Relaxed structures: TaNbC2

Biaxial strain was applied to TaNbC2 in the (0001) plane. Positive strain is tensile. Indices refer to the conventional cell of the ordered crystal (R-3m). On the cubic axes of the simpler crystal in which Nb and Ta aren't told apart, (0001) is of the type {111}. The atoms and the rest of the lattice relaxed, so that the only stress is the imposed one.

TaNbC2 (R-3m), +1.2% biaxial strain in the (0001) plane, relaxed in PBEsol (VASP):
{"group": "R-3m", "cell": {"a": 3.181, "c": 15.277}, "sites": [["C", "6c", 0, 0, 0.2489], ["Nb", "3a", 0, 0, 0], ["Ta", "3b", 0, 0, 0.5]]}

TaNbC2 (R-3m), +2.4% biaxial strain in the (0001) plane, relaxed in PBEsol (VASP):
{"group": "R-3m", "cell": {"a": 3.218, "c": 15.143}, "sites": [["C", "6c", 0, 0, 0.2489], ["Nb", "3a", 0, 0, 0], ["Ta", "3b", 0, 0, 0.5]]}

TaNbC2 (R-3m), +3.6% biaxial strain in the (0001) plane, relaxed in PBEsol (VASP):
{"group": "R-3m", "cell": {"a": 3.256, "c": 15.009}, "sites": [["C", "6c", 0, 0, 0.2489], ["Nb", "3a", 0, 0, 0], ["Ta", "3b", 0, 0, 0.5]]}

TaNbC2 (R-3m), +3.6% biaxial strain in the (0001) plane, other dimensions held, relaxed in PBEsol (VASP):
{"group": "R-3m", "cell": {"a": 3.256, "c": 15.413}, "sites": [["C", "6c", 0, 0, 0.2487], ["Nb", "3a", 0, 0, 0], ["Ta", "3b", 0, 0, 0.5]]}
